Relaxed structures: NiNbGe2

In NiNbGe2, the spins of the Ni atoms were started parallel, alternating in sign from one plane of Ni to the next, or absent. Indices refer to the conventional cell of the ordered crystal (P4/nmm). The atoms, the lattice and the sizes of the moments relaxed in each state.

NiNbGe2 (P4/nmm), spins ferromagnetic, relaxed in PBEsol (GPAW):
{"group": "P4/nmm", "origin": 2, "cell": {"a": 3.655, "c": 8.723}, "sites": [["Ge", "2b", 0.25, 0.75, 0.5], ["Ge", "2c", 0.25, 0.25, 0.1722], ["Nb", "2c", 0.25, 0.25, 0.7334], ["Ni", "2a", 0.25, 0.75, 0]]}

NiNbGe2 (P4/nmm), spins ferromagnetic, relaxed in LDA (VASP) (doubtful):
{"group": "P4/nmm", "origin": 2, "cell": {"a": 3.641, "c": 8.709}, "sites": [["Ge", "2b", 0.25, 0.75, 0.5], ["Ge", "2c", 0.25, 0.25, 0.1699], ["Nb", "2c", 0.25, 0.25, 0.7336], ["Ni", "2a", 0.25, 0.75, 0]]}

NiNbGe2 (P4/nmm), spins alternating (001) planes, relaxed in PBEsol (GPAW):
{"group": "P4/nmm", "origin": 2, "cell": {"a": 3.653, "c": 8.728}, "sites": [["Ge", "2b", 0.25, 0.75, 0.5], ["Ge", "2c", 0.25, 0.25, 0.1723], ["Nb", "2c", 0.25, 0.25, 0.7332], ["Ni", "2a", 0.25, 0.75, 0]]}

NiNbGe2 (P4/nmm), spins alternating (100) planes, relaxed in PBEsol (GPAW):
{"group": "P4/nmm", "origin": 2, "cell": {"a": 3.654, "c": 8.725}, "sites": [["Ge", "2b", 0.25, 0.75, 0.5], ["Ge", "2c", 0.25, 0.25, 0.8276], ["Nb", "2c", 0.25, 0.25, 0.2666], ["Ni", "2a", 0.25, 0.75, 0]]}

NiNbGe2 (P4/nmm), spins alternating (110) planes, relaxed in PBEsol (GPAW):
{"group": "P4/nmm", "origin": 2, "cell": {"a": 3.653, "c": 8.732}, "sites": [["Ge", "2b", 0.25, 0.75, 0.5], ["Ge", "2c", 0.25, 0.25, 0.8279], ["Nb", "2c", 0.25, 0.25, 0.2669], ["Ni", "2a", 0.25, 0.75, 0]]}

NiNbGe2 (P4/nmm), no spin, relaxed in PBEsol (GPAW):
{"group": "P4/nmm", "origin": 2, "cell": {"a": 3.654, "c": 8.725}, "sites": [["Ge", "2b", 0.25, 0.75, 0.5], ["Ge", "2c", 0.25, 0.25, 0.1724], ["Nb", "2c", 0.25, 0.25, 0.7334], ["Ni", "2a", 0.25, 0.75, 0]]}

NiNbGe2 (P4/nmm), no spin, relaxed in LDA (VASP):
{"group": "P4/nmm", "origin": 2, "cell": {"a": 3.64, "c": 8.707}, "sites": [["Ge", "2b", 0.25, 0.75, 0.5], ["Ge", "2c", 0.25, 0.25, 0.1699], ["Nb", "2c", 0.25, 0.25, 0.7336], ["Ni", "2a", 0.25, 0.75, 0]]}
